Relaxed structures: Fe6BGe2

In Fe6BGe2, one Ge atom in 6 was replaced by Si, Sb or Pb. All runs used one cell of 27 atoms, in which the atoms and the lattice relaxed.

Fe6BGe2 (P-62m), spin-polarized, relaxed in r2SCAN:
{"group": "P-62m", "cell": {"a": 6.289, "c": 2.987}, "sites": [["B", "1b", 0, 0, 0.5], ["Fe", "3f", 0, 0.7622, 0], ["Fe", "3g", 0, 0.3704, 0.5], ["Ge", "2c", "1/3", "2/3", 0]]}

Si substituting for Ge in Fe6BGe2 (P-62m), 1 in 6, spin-polarized, relaxed in r2SCAN:
{"group": "R3", "cell": {"a": 10.848, "c": 8.947}, "sites": [["B", "9b", 0.0017, 0.6679, 0.5001], ["Fe", "9b", 0.0778, 0.5862, 0.9995], ["Fe", "9b", 0.0786, 0.5878, 0.6677], ["Fe", "9b", 0.0798, 0.8281, 0.6662], ["Fe", "9b", 0.2029, 0.0833, 0.5018], ["Fe", "9b", 0.2037, 0.0831, 0.8314], ["Fe", "9b", 0.2099, 0.4563, 0.8334], ["Ge", "3a", 0, 0, 0.001], ["Ge", "3a", 0, 0, 0.3317], ["Ge", "9b", 0.0005, 0.3334, 0], ["Si", "3a", 0, 0, 0.667]]}

Si substituting for Ge in Fe6BGe2 (P-62m), 1 in 6, spin-polarized, relaxed in PBEsol:
{"group": "R3", "cell": {"a": 10.752, "c": 8.797}, "sites": [["B", "9b", 0.0014, 0.6673, 0.5], ["Fe", "9b", 0.0784, 0.5867, 0.9996], ["Fe", "9b", 0.0789, 0.5876, 0.6678], ["Fe", "9b", 0.0792, 0.8278, 0.666], ["Fe", "9b", 0.2034, 0.0805, 0.502], ["Fe", "9b", 0.204, 0.0805, 0.8314], ["Fe", "9b", 0.2079, 0.458, 0.8333], ["Ge", "3a", 0, 0, 0.0006], ["Ge", "3a", 0, 0, 0.3322], ["Ge", "9b", 0.0004, 0.3333, 0], ["Si", "3a", 0, 0, 0.667]]}

Sb substituting for Ge in Fe6BGe2 (P-62m), 1 in 6, spin-polarized, relaxed in r2SCAN:
{"group": "R3", "cell": {"a": 10.995, "c": 9.019}, "sites": [["B", "9b", 0.001, 0.6691, 0.8335], ["Fe", "9b", 0.0741, 0.5882, 0.0016], ["Fe", "9b", 0.0771, 0.8255, 0.0005], ["Fe", "9b", 0.0791, 0.8263, 0.665], ["Fe", "9b", 0.2033, 0.446, 0.8293], ["Fe", "9b", 0.2053, 0.448, 0.1703], ["Fe", "9b", 0.2089, 0.4565, 0.5002], ["Ge", "3a", 0, 0, 0.6685], ["Ge", "3a", 0, 0, 0.9984], ["Ge", "9b", 0.0011, 0.3345, 0.9999], ["Sb", "3a", 0, 0, 0.332]]}

Sb substituting for Ge in Fe6BGe2 (P-62m), 1 in 6, spin-polarized, relaxed in PBEsol:
{"group": "R3", "cell": {"a": 10.87, "c": 8.906}, "sites": [["B", "9b", 0.0011, 0.6651, 0.8335], ["Fe", "9b", 0.0739, 0.5877, 0.3351], ["Fe", "9b", 0.0775, 0.8253, 0.334], ["Fe", "9b", 0.0794, 0.8263, 0.998], ["Fe", "9b", 0.2035, 0.4493, 0.1617], ["Fe", "9b", 0.2048, 0.4511, 0.5046], ["Fe", "9b", 0.2072, 0.4586, 0.8335], ["Ge", "3a", 0, 0, 0.0017], ["Ge", "3a", 0, 0, 0.332], ["Ge", "9b", 0.0018, 0.3347, 0.3333], ["Sb", "3a", 0, 0, 0.6653]]}

Pb substituting for Ge in Fe6BGe2 (P-62m), 1 in 6, spin-polarized, relaxed in r2SCAN:
{"group": "R3", "cell": {"a": 11.065, "c": 9.039}, "sites": [["B", "9b", 0.0024, 0.6724, 0.1673], ["Fe", "9b", 0.0704, 0.5884, 0.3361], ["Fe", "9b", 0.0761, 0.8263, 0.336], ["Fe", "9b", 0.0801, 0.8283, 0.9958], ["Fe", "9b", 0.2005, 0.4397, 0.1613], ["Fe", "9b", 0.2037, 0.4437, 0.5046], ["Fe", "9b", 0.2093, 0.4566, 0.8334], ["Ge", "3a", 0, 0, 0.3331], ["Ge", "3a", 0, 0, 0.9998], ["Ge", "9b", 0.0021, 0.3354, 0.3333], ["Pb", "3a", 0, 0, 0.6635]]}

Pb substituting for Ge in Fe6BGe2 (P-62m), 1 in 6, spin-polarized, relaxed in PBEsol:
{"group": "R3", "cell": {"a": 10.923, "c": 8.923}, "sites": [["B", "9b", 0.0023, 0.6636, 0.8338], ["Fe", "9b", 0.07, 0.5878, 0.3368], ["Fe", "9b", 0.0765, 0.8254, 0.3353], ["Fe", "9b", 0.0802, 0.8275, 0.9957], ["Fe", "9b", 0.2006, 0.4436, 0.1601], ["Fe", "9b", 0.2032, 0.4469, 0.5058], ["Fe", "9b", 0.2064, 0.0809, 0.1668], ["Ge", "3a", 0, 0, 0.3339], ["Ge", "3a", 0, 0, 0.9991], ["Ge", "9b", 0.0027, 0.3357, 0.3333], ["Pb", "3a", 0, 0, 0.6639]]}
